Computed properties of ZrSnS2Se2 (Cm)

The starting structure is that of SnS2 (P-3m1), with 1/2 of the Sn replaced by Zr and 1/2 of the S replaced by Se in one ordered arrangement.

Method
GPAW relaxed the cell in PBE+D3(BJ), with GPAW's PBE PAW data sets, plane waves to 550 eV, Gaussian smearing of 0.1 eV, D3(BJ) dispersion.

Computing times, on virtual CPUs of a shared server
Method | k-points | One run
PBE+D3(BJ) (GPAW) | 11×7×11 | 4.9 min on 8 CPUs
r2SCAN+rVV10 (VASP) | 11×7×11 | not given
One run is the wall time to compute the 6-atom cell from scratch, at fixed geometry with those k-points, plus any analysis of its bands, orbitals and charges, which differs between methods.

The density of states is a broadened average over interpolated bands, and can be 20% or more from the value at the Fermi level itself. The formation energy's elemental references include the S8 molecule.

Structure
data_ZrSnS2Se2
_symmetry_space_group_name_H-M 'Cm'
_symmetry_Int_Tables_number 8
_cell_length_a 13.297
_cell_length_b 3.7
_cell_length_c 6.534
_cell_angle_alpha 90
_cell_angle_beta 117.54
_cell_angle_gamma 90
loop_
_atom_site_label
_atom_site_fract_x
_atom_site_fract_y
_atom_site_fract_z
S1 0.1224 0 0.4596
S2 0.377 0 0.0516
Se1 0.6372 0 0.9647
Se2 0.8628 0 0.5339
Zr1 0.5016 0 0.4933
Sn1 0.999 0 0.997

Properties
Property | PBE+D3(BJ)
Formation energy (eV/atom) | −0.924
Volume per atom (Å³) | 23.75
Density of states at E_F (states/eV per atom) | 0.18

It has no band gap in PBE+D3(BJ), and the states at the Fermi level are mainly Se p and S p.